Computed properties of Ba2PdNiSb2 (P-6m2)

The starting structure is a calculated one from the Open Quantum Materials Database.

Our DFT code relaxed the cell in PBEsol, with our DFT code's soft PAW datasets, plane waves to 420 eV, Gaussian smearing of 0.1 eV. That geometry also served for v2-sregTM (VASP). A copy was also relaxed with the hybrid HSE06 (our DFT code) and the machine-learned potential MACE-MPA-0.

Computing times, on virtual CPUs of a shared AMD EPYC server
Method | k-points | One run
PBEsol (our DFT code) | 10×10×4 | 96 s on 1 CPU
v2-sregTM (VASP) | 10×10×4 | not given
r2SCAN (VASP) | 10×10×4 | not given
HISS (our DFT code) | 8×8×3 | 87 s on 8 CPUs
HSE06 (our DFT code) | 8×8×3 | 78 s on 8 CPUs
MACE-MPA-0 | n/a | under 1 s on 1 CPU
PBEsol+DMFT (w2dynamics) | 10×10×4 | not given
One run is the wall time to compute the 6-atom cell from scratch, at fixed geometry with those k-points, plus any analysis of its bands, orbitals and charges, which differs between methods. DMFT's k-points and times are for primitive cells, which can have fewer atoms, and one run covers its bands and all the iterations of its loop.

HSE06 tends to make a metal's bands too wide and its moments too large, so a GGA is often nearer to measurement. v2-sregTM is a simplified and regularised form of Tao and Mo's meta-GGA. The density of states is a broadened average over interpolated bands, and can be 20% or more from the value at the Fermi level itself. The spins were started parallel, and another order may lie lower. A review of the runs doubts the spin moment per atom and density of states from HISS (our DFT code), as the run may have ended in a false, metastable or unconverged electronic or spin state.

Hexagonal, P-6m2 (No. 187), with a = 4.466 Å, c = 9.771 Å
Ni 1c (1/3, 2/3, 0)
Pd 1f (2/3, 1/3, 1/2)
Sb 1d (1/3, 2/3, 1/2), 1e (2/3, 1/3, 0)
Ba 2g (0, 0, 0.248)

Property | Method and value
Formation energy (eV/atom) | PBEsol gives −0.747, HSE06 gives −0.881, MACE-MPA-0 gives −0.751
Spin moment per atom (μB) | PBEsol gives 0.04, HSE06 gives 0.05, v2-sregTM gives 0.06
Volume per atom (Å³) | PBEsol gives 28.13, HSE06 gives 29.29, MACE-MPA-0 gives 29.34
Bulk modulus (GPa) | PBEsol gives 57, MACE-MPA-0 gives 49
Density of states at E_F (states/eV per atom) | PBEsol gives 0.89, HSE06 gives 0.54, v2-sregTM gives 0.75
Shear modulus (GPa) | PBEsol gives 22, MACE-MPA-0 gives 21

It has no band gap in PBEsol, and the states at the Fermi level are mainly Sb p and Ni d. It has none in HISS or HSE06 either. Dynamical mean-field theory (PBEsol+DMFT in w2dynamics; U = 8.5 eV and J = 0.93 eV on Ni d; a static U of 2 eV on Sb p) describes the paramagnet at 600 K. Such results depend on U and J, and some true Mott insulators stay metals. The paramagnet is a Fermi liquid. It has a mass enhancement of 2.4 and no large unscreened d moment.

At 0 K, PBEsol finds no imaginary vibration at the zone centre, though HSE06 finds it unstable, with imaginary vibration at the zone centre (down to 86i cm⁻¹).